Cs2InBiCl6 (P4/mmm)

This crystal was modelled from Cs2AuBiBr6 (P4/mmm; itself made from CsPbBr3 by substitution) by replacing Br by Cl, then replacing Au by In.

Structure relaxed by PBEsol in the program VASP. Relaxed separately: the machine-learned potential MACE-MPA-0.

Computing times, on virtual CPUs of a shared server
Method | k-points | Work | Runs | Total CPU time
PBEsol (VASP) | 6×6×3 | 6 cells of 10 atoms, relaxed | 50 | 2.7 h
MACE-MPA-0 | n/a | 6 cells of 10 atoms, relaxed, some with phonons and elastic constants | 126 | 0.7 min
This crystal was computed as one of a series. A total includes any relaxation, mostly from another method's geometry, and further runs for band edges, spin states, other properties or references, whose cells and meshes can differ.

In a related crystal, the density of states at E_F still moved on a denser k-mesh. The density of states is a broadened average over interpolated bands, and can be 20% or more from the value at the Fermi level itself.

Property | PBEsol | MACE-MPA-0
Formation energy (eV/atom) | −1.390 | −1.498
Volume per atom (Å³) | 33.83 | 36.65
Bulk modulus (GPa) | n/a | 20
Density of states at E_F (states/eV per atom) | 0.16 | n/a

It has no band gap in PBEsol, and the states at the Fermi level are mainly Bi p, Cl p and In s.

At 0 K, MACE-MPA-0 finds a vibration that is very soft or unstable.

Tetragonal, P4/mmm (No. 123), with a = 5.525 Å, c = 11.082 Å
Cl 2f (0, 1/2, 0), 2h (1/2, 1/2, 0.2556), 2e (0, 1/2, 1/2)
Cs 2g (0, 0, 0.2199)
In 1c (1/2, 1/2, 0)
Bi 1d (1/2, 1/2, 1/2)